LiNbS2 (P3m1)

This crystal was modelled from LiNbS2 (P63/mmc) by rearranging the Li and Nb atoms into a pattern of space group P3m1.

How was it computed?
We optimised the atoms and lattice with plane-wave PBEsol in GPAW, keeping the symmetry. For comparison we relaxed it with the machine-learned potential SevenNet-0.

Computing times, on virtual CPUs of a shared server
Method | k-points | One run
PBEsol (GPAW) | 12×12×2 | 2.4 min on 6 CPUs
SevenNet-0 | n/a | under 1 s on 1 CPU
One run is the wall time to compute the 16-atom cell from scratch, at fixed geometry with those k-points, plus any analysis of its bands, orbitals and charges, which differs between methods.

A machine-learned potential finds that this structure, once disturbed, distorts and gains at least 31 meV per atom. The density of states is a broadened average over interpolated bands, and can be 20% or more from the value at the Fermi level itself. The formation energy's elemental references include the S8 molecule.

What does the calculation predict?
Method | Formation energy (eV/atom) | Volume per atom (Å³) | Bulk modulus (GPa) | Density of states within 0.4 eV of E_F (states/eV per atom)
PBEsol | −1.211 | 15.82 | n/a | 0.33
SevenNet-0 | −1.145 | 16.23 | 69 | n/a

It has no band gap in PBEsol, and the states at the Fermi level are mainly Nb d and S p.

What is known of its stability?
At 0 K, SevenNet-0 finds it unstable, with imaginary vibration in a supercell of 64 atoms (down to 75i cm⁻¹). In PBEsol another ordering, of space group P63/mmc, lies 222 meV/atom lower.

Where are the atoms?
data_LiNbS2
_symmetry_space_group_name_H-M 'P3m1'
_symmetry_Int_Tables_number 156
_cell_length_a 3.307
_cell_length_b 3.307
_cell_length_c 26.722
_cell_angle_alpha 90
_cell_angle_beta 90
_cell_angle_gamma 120
loop_
_atom_site_label
_atom_site_fract_x
_atom_site_fract_y
_atom_site_fract_z
Li1 0 0 0.0041
Nb1 0 0 0.5015
Nb2 0 0 0.2511
Nb3 0 0 0.7514
S1 0.3333 0.6667 0.0586
S2 0.3333 0.6667 0.5615
S3 0.3333 0.6667 0.192
S4 0.3333 0.6667 0.6928
S5 0.6667 0.3333 0.3111
S6 0.6667 0.3333 0.8137
S7 0.6667 0.3333 0.4415
S8 0.6667 0.3333 0.9315
Li2 0 0 0.1143
Li3 0 0 0.6257
Li4 0 0 0.3762
Nb4 0 0 0.8728